Crystal record: Mg3Cd3Zn6Se8S4 (Cm)

Mg3Cd3Zn6Se8S4 was derived from CdZnO2 (P3m1) by replacing O by S, then making a 1 + 1 superlattice of Cd and Mg (0001) planes (on the ordered crystal's own axes), then replacing 66.7% of the S by Se in an ordered pattern.

Method
VASP relaxed the cell in PBEsol, with PBE PAW potentials (Mg, S, Zn, Se, Cd), a 450 eV cutoff, Gaussian smearing of 0.02 eV. That geometry also served for the hybrid PBE0@PBE (GPAW).

Computing times, on virtual CPUs of a shared server
Method | k-points | One run
PBEsol (VASP) | 4×4×2 | not given
GLLB-SC (GPAW) | 4×4×2 | 2.7 min on 8 CPUs
PBE0@PBE (GPAW) | 2×2×1 | 3.9 min on 6 CPUs
One run is the wall time to compute the 24-atom cell from scratch, at fixed geometry with those k-points, plus any analysis of its bands, orbitals and charges, which differs between methods.

The formation energy's elemental references include the S8 molecule.

Properties
Property | Method and value
Band gap (eV) | PBEsol gives 1.14, PBE0@PBE gives 2.95
Formation energy (eV/atom) | PBEsol gives −0.796
Volume per atom (Å³) | PBEsol gives 23.57

In PBEsol the gap is direct in this ordered cell; the valence edge is mainly Se p and S p; the conduction edge is mainly Zn s and Se s. The machine-learned potential PET-MAD-S 1.6 disagrees on the formation energy, giving −1.014 eV/atom.

Stability
At 0 K, the machine-learned potential PET-MAD-S 1.6 finds no imaginary vibration at the zone centre.

Structure
Monoclinic, Cm (No. 8), with a = 6.999 Å, b = 12.131 Å, c = 13.325 Å, β = 90.0°
Se 4b (0.169, 0.1650, 0.5587), 4b (0.168, 0.1653, 0.0509), 4b (0.331, 0.3356, 0.8140), 4b (0.331, 0.3357, 0.3224)
S 2a (0.663, 0, 0.5573), 2a (0.664, 0, 0.0493), 2a (0.338, 0, 0.8153), 2a (0.339, 0, 0.3226)
Zn 4b (0.327, 0.3393, 0.9969), 2a (0.345, 0, 0.9902), 4b (0.327, 0.3392, 0.5054), 2a (0.345, 0, 0.4966)
Mg 4b (0.173, 0.1607, 0.7520), 2a (0.655, 0, 0.7417)
Cd 4b (0.172, 0.1615, 0.2480), 2a (0.657, 0, 0.2385)